Orthorhombic BiMoN3 from first principles

This crystal was built from YMoN3 (Cmcm) by replacing Y by Bi.

How was it computed?
Structure relaxed by HSE06 in our DFT code. Relaxed separately: r2SCAN (our DFT code) and r2SCAN+SOC (our DFT code).

Computing times, on virtual CPUs of a shared AMD EPYC server
Method | k-points | One run
HSE06 (our DFT code) | 7×4×7 | 65 s on 4 CPUs
r2SCAN (our DFT code) | 7×4×7 | 73 s on 1 CPU
mBEEF (VASP) | 7×4×7 | not given
r2SCAN+SOC (our DFT code) | 7×4×7 | 88 s on 1 CPU
DD-r2SCANH (VASP) | 4×2×4 | not given
One run is the wall time to compute the 10-atom cell from scratch, at fixed geometry with those k-points, plus any analysis of its bands, orbitals and charges, which differs between methods. One run of DD-r2SCANH (VASP) leaves out the run for its permittivity.

What does the calculation predict?
Property | HSE06 | r2SCAN | r2SCAN+SOC
Band gap (eV) | 0.98 | 0.40 | 0.41
Formation energy (eV/atom) | 0.339 | 0.144 | 0.228
Volume per atom (Å³) | 14.49 | 14.58 | 14.67
Harmonic-mean electron mass (m_e) | n/a | 0.364 | 0.372
Harmonic-mean hole mass (m_e) | n/a | 0.94 | 0.85
Highest TO phonon at Γ (cm⁻¹) | 935 | 893 | n/a

In HSE06 the gap is indirect. In VASP, PBEsol gives a formation energy of 0.097 eV/atom (while in our DFT code it gives 0.144 eV/atom). Local-orbital PBEsol in the program SIESTA disagrees on the formation energy, giving −0.101 eV/atom. AM05 in the program VASP disagrees on the band gap, giving 0.09 eV.

What is known of its stability?
At 0 K, HSE06 finds it unstable, with imaginary vibration at the zone centre (down to 37i cm⁻¹), though r2SCAN finds no imaginary vibration at the zone centre. In HSE06 it is unstable against its elements.

Where are the atoms?
The crystal is orthorhombic (Cmcm). Its primitive cell in fractional coordinates:
a, b, c = 3.504, 6.145, 6.954 Å; α, β, γ = 90°, 75.41°, 90°
N 0.0021 0.75 0.9958
N 0.9979 0.25 0.0042
N 0.3581 0.5181 0.2837
N 0.6419 0.4819 0.7163
N 0.6419 0.0181 0.7163
N 0.3581 0.9819 0.2837
Bi 0.1691 0.75 0.6618
Bi 0.8309 0.25 0.3382
Mo 0.4387 0.75 0.1227
Mo 0.5613 0.25 0.8773